Computed properties of In6AlGa3P4As6 (Pm)

This crystal was built from In3Ga2P2Sb3 (R3m; itself made from InSb by substitution) by replacing Sb by As, then replacing 25% of the Ga by Al in an ordered pattern.

Method
HSE06: hybrid DFT (VASP), gave the structure
r2SCAN: meta-GGA DFT (VASP), relaxed for itself

Computing times, on virtual CPUs of a shared Intel Xeon server
Method | k-points | One run
HSE06 (VASP) | 4×2×1 | 13 min on 16 CPUs
r2SCAN (VASP) | 6×3×2 | 3 min on 8 CPUs
SCAN (VASP) | 6×3×2 | 13 min on 4 CPUs
MGGAC (VASP) | 6×3×2 | 16 min on 4 CPUs
PBE0 (VASP) | 3×2×1 | 4.3 min on 8 CPUs
One run is the wall time to compute the 20-atom cell from scratch, at fixed geometry with those k-points, plus any analysis of its bands, orbitals and charges, which differs between methods. Semilocal runs correct the energies, forces and stresses of HSE06 (VASP) for a coarse k-mesh, and a single run's time leaves them out.

The formation energy's elemental references include orthorhombic P. The HSE06 k-mesh is coarse, which can put its gap about 0.05 eV off.

Structure
The crystal is monoclinic (Pm). Its primitive cell in fractional coordinates:
a, b, c = 4.134, 7.159, 17.123 Å; α, β, γ = 98.01°, 90°, 90°
P 0 0.0508 0.1528
P 0.5 0.5509 0.1526
P 0.5 0.9509 0.3559
P 0 0.4526 0.3556
Al 0 0.7987 0.3959
Ga 0.5 0.2986 0.3965
Ga 0.5 0.1001 0.8001
Ga 0 0.6001 0.8
In 0 0.0009 0.0027
In 0.5 0.5009 0.0025
In 0.5 0.9015 0.2046
In 0 0.4014 0.2045
In 0 0.199 0.5988
In 0.5 0.7003 0.5986
As 0 0.8467 0.5401
As 0.5 0.3471 0.5411
As 0 0.2514 0.7543
As 0.5 0.7516 0.7542
As 0.5 0.1482 0.9447
As 0 0.6482 0.9445

Properties
Property | HSE06 | r2SCAN
Band gap (eV) | 0.82 | 0.44
Formation energy (eV/atom) | −0.382 | −0.397
Volume per atom (Å³) | 25.09 | 25.09

In HSE06 the valence edge is mainly As p; the conduction edge is mainly Ga s and As s. PBE0 typically makes a semiconductor's gap 0.5 eV too wide. The hybrid PBE0 in the program VASP disagrees on the band gap, giving 1.43 eV. MGGAC in the program VASP disagrees on the band gap, giving 1.26 eV. The tight-binding model GFN1-xTB has no result, as it failed a test of convergence.

Stability
At 0 K, the machine-learned potential MACE-MPA-0 finds no imaginary vibration in a supercell of 40 atoms.